Relaxed structures: Ba2LuBiO6

In Ba2LuBiO6, every Bi atom was replaced by P, As or Sb. Each began in the structure of Ba2LuBiO6, and the atoms and the lattice relaxed within its symmetry.

Ba2LuPO6 (Fm-3m), relaxed in PBEsol:
{"group": "Fm-3m", "cell": {"a": 7.92}, "sites": [["Ba", "8c", 0.25, 0.25, 0.25], ["Lu", "4a", 0, 0, 0], ["O", "24e", 0, 0, 0.2786], ["P", "4b", 0, 0, 0.5]]}

Ba2LuSbO6 (R-3m), held on the lattice of Ba2LuBiO6, relaxed in r2SCAN:
{"group": "R-3m", "cell": {"a": 6.038, "c": 14.724}, "sites": [["Ba", "6c", 0, 0, 0.2502], ["Lu", "3a", 0, 0, 0], ["O", "18h", 0.017, 0.5085, 0.2459], ["Sb", "3b", 0, 0, 0.5]]}

Ba2LuSbO6 (R-3m), held on the lattice of Ba2LuBiO6, relaxed in PBEsol:
{"group": "R-3m", "cell": {"a": 6.017, "c": 14.625}, "sites": [["Ba", "6c", 0, 0, 0.2504], ["Lu", "3a", 0, 0, 0], ["O", "18h", 0.0155, 0.5077, 0.2465], ["Sb", "3b", 0, 0, 0.5]]}
